Relaxed structures: YScAlInN4

In YScAlInN4, every Y atom was replaced by Ga or Er. Each began in the structure of YScAlInN4, and the atoms and the lattice relaxed within its symmetry.

YScAlInN4 (Cm), relaxed in PBE (VASP):
{"group": "Cm", "cell": {"a": 10.657, "b": 3.187, "c": 5.825, "beta": 95.97}, "sites": [["Al", "2a", 0.0123, 0.5, 0.5443], ["In", "2a", 0.2572, 0.5, 0.2704], ["N", "2a", 0.1124, 0, 0.3924], ["N", "2a", 0.1212, 0.5, 0.8332], ["N", "2a", 0.3566, 0, 0.0907], ["N", "2a", 0.3869, 0.5, 0.6107], ["Sc", "2a", 0.2515, 0, 0.7416], ["Y", "2a", 0.002, 0, 0.0168]]}

YScAlInN4 (Cm), relaxed in LDA (CP2K):
{"group": "Cm", "cell": {"a": 10.491, "b": 3.154, "c": 5.635, "beta": 97.24}, "sites": [["Al", "2a", 0.01, 0.5, 0.5374], ["In", "2a", 0.254, 0.5, 0.2614], ["N", "2a", 0.1128, 0, 0.3968], ["N", "2a", 0.1238, 0.5, 0.8388], ["N", "2a", 0.3613, 0, 0.1007], ["N", "2a", 0.3855, 0.5, 0.613], ["Sc", "2a", 0.2513, 0, 0.7375], ["Y", "2a", 0.0014, 0, 0.0144]]}

GaScAlInN4 (Cm), relaxed in PBE (VASP):
{"group": "Cm", "cell": {"a": 10.349, "b": 3.127, "c": 5.366, "beta": 99.92}, "sites": [["Al", "2a", 0.001, 0.5, 0.5005], ["Ga", "2a", 0.4992, 0.5, 0.0013], ["In", "2a", 0.2523, 0, 0.7498], ["N", "2a", 0.1126, 0.5, 0.8652], ["N", "2a", 0.1143, 0, 0.3715], ["N", "2a", 0.3827, 0, 0.1418], ["N", "2a", 0.3899, 0.5, 0.621], ["Sc", "2a", 0.2479, 0.5, 0.249]]}

GaScAlInN4 (Cm), relaxed in LDA (CP2K):
{"group": "Cm", "cell": {"a": 10.179, "b": 3.075, "c": 5.273, "beta": 99.83}, "sites": [["Al", "2a", 0.4992, 0, 0.5], ["Ga", "2a", 0.0006, 0, 0.9981], ["In", "2a", 0.2477, 0.5, 0.2503], ["N", "2a", 0.1101, 0, 0.3794], ["N", "2a", 0.1173, 0.5, 0.8583], ["N", "2a", 0.3853, 0.5, 0.629], ["N", "2a", 0.3877, 0, 0.1339], ["Sc", "2a", 0.2521, 0, 0.7511]]}
